Computed properties of SrSnF4 (R-3m)

The starting structure is that of BaSnF4 (R-3m), with Ba replaced by Sr.

Method
PBEsol: plane-wave DFT (GPAW), gave the structure
HSE06@PBE: hybrid DFT (GPAW), at the PBEsol geometry
SevenNet-l3i5: machine-learned potential, relaxed for itself

Computing times, on virtual CPUs of a shared server
Method | k-points | One run
PBEsol (GPAW) | 7×7×7 | 4.7 min on 2 CPUs
MS2 (VASP) | 7×7×7 | not given
HSE06@PBE (GPAW) | 4×4×4 | 9.8 min on 2 CPUs
SevenNet-l3i5 | n/a | under 1 s on 1 CPU
One run is the wall time to compute the 6-atom cell from scratch, at fixed geometry with those k-points, plus any analysis of its bands, orbitals and charges, which differs between methods.

The HSE06@PBE k-mesh misses a band edge, which was reached by a step of 0.15 eV along the PBEsol bands. In PBEsol, the valence edge lies off the points of symmetry and was only roughly located, which at times puts the hole mass 10% or more off.

Properties
Property | Method and value
Band gap (eV) | PBEsol gives 3.40, HSE06@PBE gives 4.60
Formation energy (eV/atom) | PBEsol gives −3.058, SevenNet-l3i5 gives −3.117
Volume per atom (Å³) | PBEsol gives 16.06, SevenNet-l3i5 gives 16.81
Bulk modulus (GPa) | SevenNet-l3i5 gives 68
Harmonic-mean electron mass (m_e) | PBEsol gives 0.609
Harmonic-mean hole mass (m_e) | PBEsol gives 3.16

In PBEsol the gap is indirect; the valence edge is mainly F p and Sn s.

Stability
At 0 K, SevenNet-l3i5 finds it unstable, with imaginary vibration at the zone centre (down to 64i cm⁻¹).

Structure
The crystal is trigonal (R-3m). Its primitive cell in POSCAR format:
SrSnF4
1.0
-4.0942 0 0
-2.0471 -3.5457 0
0 -2.3638 6.6399
F Sr Sn
4 1 1
Direct
0.6254 0.7491 0.8763
0.1251 0.7497 0.3754
0.8749 0.2503 0.6246
0.3746 0.2509 0.1237
0 0 0
0.5 0 0.5

Sr has 8 F at 2.49 to 2.50 Å; Sn has 8 F at 2.50 Å.